Relaxed structures from a DFT study of Zr on In's site in InP (F-43m)

They can include metastable forms and reference structures, such as a clean host or a free molecule. Learned potentials proposed many of the starting structures, and made any amorphous part.

A periodic cell (In26P27Zr, charge +1), relaxed in r2SCAN+rVV10:
54
Lattice="-8.8286 0 8.8286 0 8.8286 8.8286 -8.8286 8.8286 0" pbc="T T T"
In -2.95 2.958 0.033
In -5.849 5.861 0.018
In -5.887 2.959 2.945
In -2.969 0.039 2.969
In -0.029 2.964 2.952
In -8.812 5.86 2.979
In -2.95 5.897 2.95
P -4.412 4.416 4.415
P -7.358 7.364 4.418
P -10.297 10.302 4.425
In -0.02 5.865 5.849
In -5.859 0.04 5.858
In -8.802 2.956 5.881
In -2.941 2.959 5.885
In -11.764 5.9 5.893
In -5.881 5.895 5.877
In -8.829 8.834 5.893
In -2.955 8.825 5.878
In -5.896 11.773 5.895
P -7.357 4.431 7.356
P -10.296 7.362 7.36
P -4.423 7.362 7.359
P -13.23 10.302 7.356
P -7.359 10.299 7.361
P -10.293 13.243 7.361
In -5.875 2.963 8.793
In -8.83 5.9 8.828
In -2.979 5.862 8.806
In -11.763 8.835 8.827
In -5.894 8.835 8.829
In -8.829 11.769 8.828
Zr -8.817 17.568 8.841
P -10.301 4.432 10.303
P -13.236 7.365 10.299
P -7.359 7.361 10.297
P -16.216 10.297 10.264
P -10.296 10.299 10.297
P -4.426 10.302 10.302
P -13.256 13.232 10.309
P -7.361 13.242 10.296
P -10.335 16.167 10.327
In -5.894 5.901 11.763
In -14.699 8.829 11.785
In -8.828 8.834 11.762
In -11.763 11.772 11.759
P -10.299 7.366 13.238
P -13.239 10.322 13.246
P -7.359 10.302 13.233
P -16.174 13.233 13.232
P -13.242 16.18 13.243
P -10.312 13.227 13.259
P -10.257 10.278 16.236
P -13.227 13.229 16.176
P -16.154 16.168 16.154

A periodic cell (In26P27Zr, charge -1, atomic moments summing to 1.1 μB), relaxed in r2SCAN+rVV10:
54
Lattice="-8.8286 0 8.8286 0 8.8286 8.8286 -8.8286 8.8286 0" pbc="T T T"
In -5.88 2.933 2.948
P -4.413 4.415 4.415
P -7.356 7.353 4.409
P -10.303 10.3 4.405
In -2.948 2.936 5.881
In -5.885 5.896 5.887
In -8.831 8.834 5.873
In -8.812 14.712 5.898
P -7.351 4.417 7.353
P -10.298 7.358 7.358
P -4.406 7.353 7.358
P -13.251 10.299 7.353
P -7.355 10.292 7.357
P -10.305 13.229 7.353
Zr -8.829 0.009 8.828
In -8.828 5.883 8.829
In -11.784 8.833 8.825
In -5.872 8.833 8.831
In -14.71 11.777 8.841
In -8.829 11.776 8.828
In -11.759 14.712 8.845
In -5.895 14.709 8.814
P -10.304 4.418 10.306
P -13.248 7.353 10.301
P -7.356 7.359 10.301
P -16.18 10.32 10.307
P -10.3 10.292 10.302
P -4.402 10.297 10.307
P -13.242 13.246 10.301
P -7.35 13.227 10.307
P -10.274 16.177 10.28
In -11.771 5.897 11.771
In -14.715 8.847 11.771
In -8.826 8.833 11.785
In -17.644 11.781 11.777
In -11.772 11.78 11.768
In -14.708 14.722 11.776
In -8.843 14.708 11.764
In -11.75 17.621 11.755
P -13.244 10.312 13.242
P -16.181 13.248 13.245
P -10.306 13.245 13.242
P -13.242 16.201 13.243
P -10.3 7.353 13.252
P -7.35 10.297 13.254
In -11.774 8.848 14.712
In -14.716 11.78 14.715
In -8.839 11.781 14.708
In -11.777 14.722 14.709
In -14.731 17.622 14.734
P -10.31 10.324 16.175
P -13.243 13.245 16.182
P -16.206 16.179 16.211
In -11.776 11.78 17.647

A periodic cell (In26P27Zr, atomic moments summing to 0.6 μB), relaxed in r2SCAN+rVV10:
54
Lattice="-8.8286 0 8.8286 0 8.8286 8.8286 -8.8286 8.8286 0" pbc="T T T"
In -2.936 2.942 0.006
In -2.951 0.003 2.95
In -5.887 2.951 2.947
In -8.824 5.886 2.943
In -0.011 2.956 2.951
P -4.414 4.419 4.415
P -7.357 7.361 4.412
P -10.301 10.301 4.416
In -5.88 0.001 5.88
In -8.82 2.954 5.88
In -2.944 2.951 5.883
In -11.765 5.896 5.883
In -5.889 5.893 5.883
In -0.007 5.884 5.881
In -8.827 8.837 5.883
In -5.889 11.779 5.892
P -7.358 4.42 7.356
P -10.296 7.362 7.357
P -4.421 7.358 7.355
P -13.241 10.304 7.353
P -7.356 10.301 7.36
P -10.302 13.243 7.359
In -5.89 2.946 8.826
In -14.681 5.861 8.826
In -8.829 5.895 8.828
In -2.972 5.868 8.829
In -11.773 8.836 8.824
In -5.884 8.836 8.832
In -8.829 11.779 8.827
Zr -8.817 17.61 8.833
P -10.298 4.421 10.302
P -13.236 7.358 10.301
P -7.36 7.363 10.301
P -16.195 10.297 10.302
P -10.299 10.301 10.297
P -4.417 10.304 10.306
P -13.261 13.232 10.307
P -7.354 13.242 10.299
P -10.332 16.171 10.296
In -11.77 5.894 11.773
In -5.892 5.896 11.772
In -14.698 8.838 11.782
In -8.831 8.838 11.773
In -11.768 11.78 11.764
P -10.3 7.36 13.245
P -13.239 10.321 13.245
P -7.356 10.301 13.244
P -16.184 13.242 13.245
P -10.3 13.243 13.241
P -13.243 16.187 13.244
In -11.783 8.837 14.708
P -10.285 10.289 16.195
P -13.218 13.227 16.178
P -16.153 16.16 16.188

A periodic cell (In63P64Zr, charge +1), relaxed in r2SCAN+rVV10:
128
Lattice="-11.7714 0 11.7714 0 11.7714 11.7714 -11.7714 11.7714 0" pbc="T T T"
In -2.96 2.958 0.023
In -5.885 5.883 0.013
In -8.802 8.803 0.018
In -5.889 2.947 2.95
In -8.825 5.885 2.947
In -2.948 5.892 2.947
In -5.883 8.827 2.945
In -2.964 0.016 2.965
In -0.02 2.96 2.96
In -11.754 8.802 2.969
In -8.808 11.751 2.964
P -4.416 4.418 4.415
P -7.358 7.361 4.413
P -10.304 10.302 4.422
P -13.243 13.24 4.421
In -5.885 0.007 5.886
In -8.823 2.947 5.883
In -2.949 2.948 5.888
In -11.76 5.883 5.887
In -5.887 5.892 5.885
In -0.011 5.884 5.885
In -14.715 8.828 5.894
In -8.826 8.827 5.889
In -2.946 8.826 5.882
In -11.773 11.773 5.898
In -5.886 11.76 5.886
In -8.831 14.713 5.889
P -7.356 4.418 7.355
P -10.301 7.36 7.359
P -4.415 7.36 7.356
P -13.245 10.299 7.359
P -7.361 10.3 7.361
P -16.184 13.243 7.358
P -10.3 13.245 7.36
P -13.246 16.183 7.359
In -8.806 0.016 8.806
In -5.883 2.948 8.821
In -11.75 2.958 8.812
In -14.711 5.886 8.833
In -8.824 5.891 8.824
In -2.947 5.885 8.823
In -17.649 8.828 8.828
In -11.771 8.832 8.831
In -5.89 8.825 8.826
In -0.017 8.803 8.803
In -2.963 11.749 8.81
In -14.712 11.775 8.829
In -8.832 11.772 8.831
In -11.774 14.714 8.83
In -5.888 14.712 8.833
In -8.827 17.648 8.828
P -10.302 4.423 10.302
P -13.244 7.36 10.299
P -7.36 7.36 10.301
P -16.183 10.3 10.297
P -10.301 10.302 10.3
P -4.423 10.301 10.304
P -19.122 13.24 10.298
P -13.242 13.243 10.3
P -7.361 13.244 10.3
P -16.183 16.183 10.296
P -10.299 16.183 10.299
P -13.24 19.121 10.302
In -8.811 2.96 11.749
In -11.772 5.899 11.772
In -5.886 5.883 11.759
In -14.712 8.833 11.772
In -8.832 8.832 11.77
In -2.968 8.802 11.753
In -17.645 11.773 11.769
In -11.772 11.773 11.771
In -5.898 11.773 11.773
In -14.712 14.714 11.768
In -8.831 14.713 11.774
In -11.772 17.645 11.771
Zr -11.771 23.528 11.772
P -13.241 4.422 13.242
P -16.183 7.361 13.242
P -10.299 7.36 13.244
P -19.121 10.303 13.239
P -13.242 10.302 13.242
P -7.36 10.299 13.245
P -22.081 13.23 13.231
P -16.183 13.245 13.242
P -10.301 13.243 13.242
P -4.422 13.239 13.245
P -19.127 16.186 13.242
P -13.244 16.183 13.244
P -7.36 16.182 13.246
P -16.192 19.121 13.249
P -10.302 19.122 13.24
P -13.24 22.069 13.24
In -8.832 5.887 14.711
In -11.773 8.832 14.712
In -5.893 8.828 14.714
In -14.712 11.772 14.711
In -8.831 11.774 14.712
In -17.654 14.713 14.711
In -11.77 14.713 14.712
In -14.716 17.648 14.715
P -13.242 7.36 16.183
P -16.182 10.3 16.183
P -10.298 10.299 16.183
P -19.125 13.246 16.188
P -13.243 13.244 16.183
P -7.359 13.242 16.185
P -22.071 16.187 16.188
P -16.187 16.18 16.189
P -10.297 16.182 16.184
P -19.129 19.121 16.185
P -13.251 19.12 16.192
P -16.19 22.063 16.19
In -8.828 8.828 17.649
In -11.771 11.772 17.645
In -14.711 14.711 17.655
In -17.657 17.653 17.657
P -13.239 10.302 19.121
P -16.188 13.244 19.127
P -10.3 13.239 19.122
P -19.125 16.18 19.127
P -13.242 16.184 19.128
P -22.064 19.122 19.123
P -16.184 19.12 19.13
P -19.124 22.064 19.125
P -13.232 13.228 22.084
P -16.186 16.185 22.073
P -19.122 19.12 22.064
P -22.074 22.071 22.075

A periodic cell (In63P64Zr, atomic moments summing to 0.6 μB), relaxed in r2SCAN+rVV10:
128
Lattice="-11.7714 0 11.7714 0 11.7714 11.7714 -11.7714 11.7714 0" pbc="T T T"
In -5.882 5.881 0.003
In -5.879 2.936 2.942
In -8.822 5.881 2.94
In -2.946 5.888 2.945
In -5.889 8.83 2.94
In -8.824 11.769 2.949
In -14.716 11.764 2.951
P -4.415 4.413 4.414
P -7.356 7.355 4.413
P -10.299 10.293 4.416
P -13.246 13.244 4.417
In -8.824 2.939 5.883
In -2.948 2.94 5.887
In -11.765 5.881 5.885
In -5.887 5.885 5.885
In -0.006 5.881 5.886
In -14.712 8.824 5.89
In -8.824 8.83 5.885
In -2.947 8.829 5.886
In -11.772 11.77 5.882
In -5.885 11.767 5.886
In -8.828 14.713 5.89
P -7.358 4.413 7.357
P -10.297 7.358 7.353
P -4.416 7.355 7.357
P -13.24 10.298 7.356
P -7.355 10.299 7.361
P -16.19 13.238 7.359
P -10.303 13.24 7.356
P -13.249 16.183 7.358
In -5.893 2.937 8.829
In -14.711 5.886 8.827
In -8.826 5.89 8.826
In -2.949 5.882 8.83
In -17.655 8.827 8.828
In -11.769 8.827 8.826
In -5.882 8.831 8.831
In -14.713 11.769 8.826
In -8.83 11.772 8.828
In -2.945 11.768 8.822
In -11.774 14.713 8.826
In -5.879 14.709 8.832
In -8.827 17.646 8.825
In -11.767 20.577 8.81
P -10.297 4.419 10.295
P -13.24 7.356 10.299
P -7.355 7.359 10.3
P -16.183 10.298 10.299
P -10.3 10.299 10.299
P -4.411 10.302 10.305
P -19.136 13.236 10.302
P -13.243 13.24 10.299
P -7.357 13.241 10.3
P -16.192 16.178 10.3
P -10.301 16.181 10.299
P -13.244 19.12 10.297
In -14.709 2.942 11.774
In -8.833 2.943 11.77
In -11.771 5.884 11.771
In -5.889 5.882 11.768
In -14.712 8.827 11.771
In -8.83 8.827 11.771
In -17.655 11.77 11.769
In -11.771 11.77 11.771
In -5.888 11.77 11.773
In -14.714 14.712 11.77
In -8.829 14.712 11.771
In -11.772 17.654 11.771
In -14.721 20.587 11.77
In -8.82 20.584 11.772
Zr -11.769 23.528 11.771
P -13.244 4.419 13.247
P -16.186 7.359 13.243
P -10.302 7.356 13.244
P -19.13 10.301 13.237
P -13.243 10.299 13.243
P -7.359 10.297 13.243
P -16.185 13.241 13.242
P -10.3 13.24 13.243
P -4.407 13.235 13.241
P -19.134 16.184 13.242
P -13.242 16.181 13.243
P -7.351 16.177 13.242
P -16.188 19.12 13.247
P -10.299 19.12 13.245
P -22.086 13.242 13.251
P -13.237 22.054 13.252
In -8.832 5.887 14.716
In -11.773 8.827 14.716
In -5.887 8.828 14.714
In -14.713 11.772 14.714
In -8.83 11.769 14.716
In -23.539 14.728 14.729
In -17.662 14.71 14.71
In -11.769 14.713 14.715
In -14.715 17.647 14.716
In -11.776 20.577 14.732
P -13.245 7.357 16.189
P -16.187 10.299 16.182
P -10.302 10.298 16.186
P -19.128 13.242 16.191
P -13.24 13.24 16.186
P -7.353 13.238 16.184
P -22.068 16.191 16.197
P -16.192 16.178 16.183
P -10.294 16.183 16.184
P -19.126 19.125 16.185
P -13.247 19.112 16.196
P -16.185 22.063 16.191
In -8.831 8.824 17.652
In -11.771 11.77 17.66
In -14.713 14.713 17.652
In -17.656 17.654 17.657
In -17.657 23.538 17.657
P -13.243 10.293 19.125
P -16.184 13.241 19.123
P -10.296 13.244 19.126
P -19.12 16.177 19.13
P -13.245 16.191 19.118
P -22.066 19.112 19.118
P -16.187 19.125 19.129
P -19.128 22.063 19.124
In -8.826 11.764 20.592
In -11.774 14.728 20.587
P -13.228 13.241 22.064
P -16.179 16.184 22.073
P -19.124 19.119 22.066
P -22.075 22.052 22.062

A periodic cell (In26P27Zr, charge +1), relaxed in HSE06:
54
Lattice="-8.8286 0 8.8286 0 8.8286 8.8286 -8.8286 8.8286 0" pbc="T T T"
In -2.943 2.953 0.027
In -5.858 5.869 0.019
In -5.886 2.955 2.945
In -0.024 2.958 2.945
In -5.878 8.829 2.949
In -2.965 0.037 2.964
In -8.812 5.868 2.97
P -4.414 4.42 4.415
P -7.359 7.366 4.416
P -10.294 10.302 4.422
In -5.863 0.038 5.863
In -8.808 2.95 5.887
In -2.943 2.955 5.883
In -11.766 5.893 5.892
In -5.885 5.896 5.881
In -0.02 5.871 5.859
In -8.828 8.835 5.894
In -2.946 8.828 5.883
In -5.891 11.774 5.891
P -7.36 4.426 7.357
P -10.3 7.359 7.357
P -4.418 7.366 7.357
P -13.233 10.303 7.36
P -7.356 10.303 7.357
P -10.296 13.241 7.36
In -5.882 2.958 8.8
In -8.829 5.901 8.828
In -2.97 5.87 8.805
In -11.763 8.835 8.828
In -5.895 8.834 8.829
In -8.828 11.769 8.828
Zr -8.817 17.572 8.841
P -10.298 4.428 10.299
P -13.239 7.366 10.299
P -7.357 7.359 10.302
P -16.226 10.283 10.254
P -10.3 10.303 10.3
P -4.423 10.302 10.298
P -13.249 13.233 10.3
P -7.36 13.242 10.298
P -10.322 16.182 10.315
In -11.775 5.897 11.774
In -5.891 5.894 11.764
In -8.83 8.836 11.763
In -11.767 11.773 11.766
P -10.299 7.366 13.24
P -13.241 10.307 13.246
P -7.361 10.302 13.236
P -16.183 13.234 13.236
P -13.241 16.182 13.243
P -10.301 13.231 13.254
P -10.247 10.266 16.246
P -13.232 13.231 16.186
P -16.166 16.183 16.167

A periodic cell (In26P27Zr, net moment 1 μB), relaxed in HSE06:
54
Lattice="-8.8286 0 8.8286 0 8.8286 8.8286 -8.8286 8.8286 0" pbc="T T T"
In -2.95 0.005 2.949
In -5.89 2.953 2.946
In -0.01 2.953 2.948
In -8.83 5.884 2.945
P -4.412 4.416 4.415
P -7.36 7.363 4.408
P -10.302 10.3 4.415
In -5.879 0.003 5.882
In -8.819 2.952 5.884
In -2.941 2.953 5.885
In -11.764 5.896 5.884
In -5.888 5.895 5.877
In -0.001 5.884 5.882
In -8.829 8.836 5.883
In -5.888 11.775 5.892
P -7.354 4.424 7.355
P -10.296 7.362 7.359
P -4.422 7.357 7.356
P -13.241 10.305 7.352
P -7.358 10.298 7.361
P -10.299 13.247 7.361
In -11.762 2.942 8.834
In -5.893 2.946 8.827
In -14.676 5.861 8.824
In -8.829 5.892 8.829
In -2.974 5.868 8.832
In -11.774 8.837 8.823
In -5.882 8.837 8.833
In -8.829 11.778 8.828
Zr -8.819 17.604 8.831
P -10.301 4.423 10.306
P -13.235 7.359 10.302
P -7.357 7.361 10.299
P -16.197 10.3 10.296
P -10.296 10.297 10.297
P -4.417 10.306 10.309
P -13.264 13.232 10.306
P -7.355 13.246 10.296
P -10.335 16.169 10.296
In -11.769 5.897 11.778
In -5.892 5.896 11.773
In -14.702 8.841 11.777
In -8.827 8.835 11.772
In -11.769 11.777 11.761
P -10.296 7.363 13.249
P -13.238 10.318 13.244
P -7.354 10.299 13.245
P -16.183 13.238 13.244
P -10.302 13.237 13.244
P -13.242 16.189 13.244
In -11.78 8.838 14.713
P -10.284 10.293 16.197
P -13.216 13.225 16.178
P -16.148 16.159 16.189

A periodic cell (In26P27Zr, charge -1, net moment 2 μB), relaxed in HSE06:
54
Lattice="-8.8286 0 8.8286 0 8.8286 8.8286 -8.8286 8.8286 0" pbc="T T T"
P -4.414 4.414 4.415
P -7.356 7.353 4.404
P -10.303 10.298 4.404
In -5.886 5.898 5.888
In -8.83 8.833 5.872
In -11.773 11.764 5.884
P -7.351 4.415 7.354
P -10.301 7.358 7.356
P -4.402 7.353 7.359
P -13.253 10.297 7.353
P -7.354 10.295 7.357
P -10.303 13.237 7.354
Zr -8.829 0.011 8.828
In -8.829 5.885 8.828
In -11.785 8.833 8.827
In -5.872 8.832 8.831
In -14.717 11.77 8.844
In -8.828 11.779 8.829
In -11.755 14.717 8.851
P -10.303 4.416 10.306
P -13.253 7.353 10.3
P -7.354 7.357 10.303
P -16.183 10.313 10.304
P -10.3 10.295 10.303
P -4.401 10.297 10.306
P -13.245 13.244 10.296
P -7.351 13.236 10.306
P -10.273 16.183 10.278
In -11.747 17.621 11.75
In -11.77 5.898 11.77
In -8.827 8.833 11.785
In -14.718 8.853 11.767
In -17.641 11.772 11.769
In -11.774 11.782 11.77
In -5.883 11.762 11.774
In -14.706 14.72 11.779
In -8.85 14.713 11.76
P -13.243 10.308 13.243
P -16.188 13.245 13.241
P -10.3 13.242 13.246
P -13.241 16.207 13.243
P -10.298 7.353 13.255
P -7.351 10.297 13.256
In -11.77 8.852 14.716
In -14.715 11.782 14.713
In -8.843 11.773 14.716
In -17.635 14.717 14.73
In -11.78 14.72 14.707
In -14.735 17.621 14.738
P -10.307 10.317 16.178
P -13.24 13.242 16.188
P -16.208 16.183 16.212
In -11.768 11.773 17.643
In -14.727 14.715 17.636

A periodic cell (In26P27Zr, charge +1), relaxed in DD-RSH-CAM:
54
Lattice="-8.8286 0 8.8286 0 8.8286 8.8286 -8.8286 8.8286 0" pbc="T T T"
In -2.941 2.95 0.026
In -5.859 5.87 0.018
In -5.887 2.955 2.944
In -0.023 2.955 2.942
In -2.963 0.037 2.962
In -8.813 5.87 2.969
P -4.414 4.42 4.415
P -7.358 7.367 4.415
P -10.293 10.302 4.421
In -5.865 0.037 5.864
In -8.809 2.947 5.89
In -2.942 2.955 5.883
In -11.766 5.893 5.891
In -5.885 5.897 5.881
In -0.019 5.873 5.86
In -8.828 8.834 5.894
In -2.943 8.83 5.886
In -5.891 11.774 5.891
P -7.36 4.426 7.357
P -10.3 7.359 7.357
P -4.418 7.367 7.356
P -13.233 10.303 7.36
P -7.356 10.303 7.357
P -10.295 13.242 7.361
In -5.885 2.955 8.8
In -8.829 5.9 8.828
In -2.969 5.872 8.806
In -11.763 8.834 8.828
In -5.894 8.834 8.828
In -8.828 11.768 8.828
Zr -8.816 17.57 8.841
P -16.233 10.277 10.247
P -10.298 4.428 10.299
P -13.24 7.367 10.3
P -7.357 7.36 10.301
P -10.3 10.303 10.3
P -4.423 10.302 10.297
P -13.25 13.233 10.3
P -7.361 13.243 10.297
P -10.317 16.187 10.31
In -11.775 5.897 11.775
In -5.891 5.894 11.764
In -14.709 8.831 11.776
In -8.83 8.835 11.763
In -11.767 11.773 11.766
P -10.299 7.367 13.241
P -13.24 10.307 13.246
P -7.362 10.303 13.236
P -16.184 13.234 13.235
P -13.241 16.183 13.243
P -10.301 13.23 13.254
P -13.231 13.231 16.187
P -16.171 16.188 16.173
P -10.24 10.259 16.253

A periodic cell (In26P27Zr, net moment 1 μB), relaxed in DD-RSH-CAM:
54
Lattice="-8.8286 0 8.8286 0 8.8286 8.8286 -8.8286 8.8286 0" pbc="T T T"
In -2.95 0.009 2.95
In -5.886 2.949 2.946
In -0.005 2.952 2.945
In -8.828 5.89 2.94
P -4.414 4.423 4.414
P -7.357 7.362 4.408
P -10.297 10.301 4.415
In -5.879 0.009 5.881
In -8.827 2.949 5.887
In -2.945 2.951 5.883
In -11.766 5.889 5.883
In -5.89 5.897 5.885
In -0.003 5.888 5.887
In -8.826 8.835 5.885
P -7.358 4.417 7.354
P -10.299 7.359 7.356
P -4.415 7.361 7.354
P -13.243 10.306 7.358
P -7.354 10.302 7.358
P -10.303 13.243 7.359
In -11.756 2.938 8.828
In -5.9 2.942 8.833
In -14.684 5.867 8.825
In -8.827 5.893 8.827
In -2.967 5.874 8.834
In -11.773 8.836 8.825
In -5.884 8.835 8.83
In -8.827 11.78 8.827
Zr -8.817 17.591 8.831
P -10.297 4.42 10.302
P -13.24 7.361 10.303
P -7.357 7.36 10.303
P -16.217 10.29 10.281
P -10.3 10.303 10.298
P -4.413 10.304 10.302
P -13.257 13.229 10.3
P -7.352 13.242 10.3
P -10.33 16.182 10.295
In -11.767 5.899 11.772
In -5.89 5.891 11.772
In -14.714 8.844 11.769
In -8.831 8.838 11.772
In -11.771 11.777 11.767
P -13.241 10.305 13.243
P -7.359 10.301 13.246
P -16.188 13.241 13.249
P -10.294 13.241 13.237
P -13.242 16.188 13.245
P -10.297 7.363 13.251
In -11.77 8.844 14.718
In -14.713 11.777 14.718
P -10.265 10.281 16.215
P -13.221 13.226 16.186
P -16.151 16.17 16.191

A periodic cell (In26P27Zr, charge -1, net moment 2 μB), relaxed in DD-RSH-CAM:
54
Lattice="-8.8286 0 8.8286 0 8.8286 8.8286 -8.8286 8.8286 0" pbc="T T T"
P -4.414 4.415 4.415
P -7.357 7.353 4.403
P -10.303 10.298 4.403
In -5.886 5.898 5.888
In -8.83 8.832 5.872
In -11.773 11.763 5.883
P -7.351 4.415 7.354
P -10.301 7.358 7.356
P -4.401 7.353 7.359
P -13.254 10.297 7.353
P -7.354 10.295 7.357
P -10.303 13.237 7.353
Zr -8.83 0.012 8.828
In -8.829 5.884 8.828
In -11.785 8.832 8.827
In -5.871 8.832 8.831
In -14.719 11.768 8.845
In -8.828 11.779 8.829
In -11.753 14.718 8.852
P -10.303 4.415 10.306
P -13.254 7.353 10.3
P -7.355 7.358 10.303
P -16.189 10.307 10.297
P -10.3 10.295 10.302
P -4.4 10.297 10.306
P -13.245 13.244 10.295
P -7.351 13.236 10.306
P -10.266 16.188 10.272
In -11.745 17.62 11.748
In -11.77 5.899 11.77
In -8.826 8.832 11.786
In -14.72 8.853 11.766
In -17.64 11.77 11.767
In -11.774 11.782 11.77
In -5.883 11.761 11.774
In -14.706 14.72 11.779
In -8.85 14.714 11.759
P -13.243 10.308 13.243
P -16.189 13.245 13.241
P -10.299 13.242 13.246
P -13.241 16.209 13.243
P -10.298 7.353 13.256
P -7.351 10.297 13.257
In -11.768 8.853 14.718
In -14.715 11.782 14.713
In -8.843 11.771 14.718
In -17.634 14.718 14.731
In -11.78 14.72 14.707
In -14.737 17.62 14.74
P -10.301 10.311 16.184
P -13.239 13.242 16.189
P -16.214 16.189 16.218
In -11.767 11.771 17.643
In -14.728 14.716 17.635
